NaIn5S8 (F-43m)

This crystal was derived from AgIn5S8 (F-43m) by replacing Ag by Na.

Structure relaxed by PBEsol in the program VASP. Also run on that structure: PBE (Quantum ESPRESSO). Relaxed separately: the machine-learned potential PET-MAD-S 1.6.

Computing times, on virtual CPUs of a shared server
Method | k-points | One run
PBEsol (VASP) | 5×5×5 | not given
PBE (Quantum ESPRESSO) | 5×5×5 | 5.4 min on 2 CPUs
PET-MAD-S 1.6 | n/a | under 1 s on 1 CPU
One run is the wall time to compute the 14-atom cell from scratch, at fixed geometry with those k-points, plus any analysis of its bands, orbitals and charges, which differs between methods.

The formation energy's elemental references include the S8 molecule.

{"space_group": "F-43m (No. 216)", "abc_angstrom": [10.921, 10.921, 10.921], "angles": [90, 90, 90], "sites": [["S", "16e", 0.1153, 0.1153, 0.3847], ["S", "16e", 0.1344, 0.1344, 0.8656], ["Na", "4c", 0.25, 0.25, 0.25], ["In", "4a", 0, 0, 0], ["In", "16e", 0.1186, 0.1186, 0.6186]]}

Na has 4 S at 2.55 Å.

Band gap (eV): PBEsol gives 0.37, PBE gives 0.47
Formation energy (eV/atom): PBEsol gives −0.655, PET-MAD-S 1.6 gives −0.873
Volume per atom (Å³): PBEsol gives 23.26, PET-MAD-S 1.6 gives 23.51
Bulk modulus (GPa): PET-MAD-S 1.6 gives 62
Harmonic-mean electron mass (m_e): PBEsol gives 0.092, PBE gives 0.101
Shear modulus (GPa): PET-MAD-S 1.6 gives 16
Highest TO phonon at Γ (cm⁻¹): PET-MAD-S 1.6 gives 362

In PBEsol the gap is nearly direct; the valence edge is mainly S p; the conduction edge is mainly In s and S s.

The measured band gap is 2.4 eV (Barreau et al., 2005; on samples of about this composition whose sites are disordered), while PBEsol gives 0.37 eV.

At 0 K, local-orbital PBE in the program SIESTA finds no imaginary vibration at the zone centre.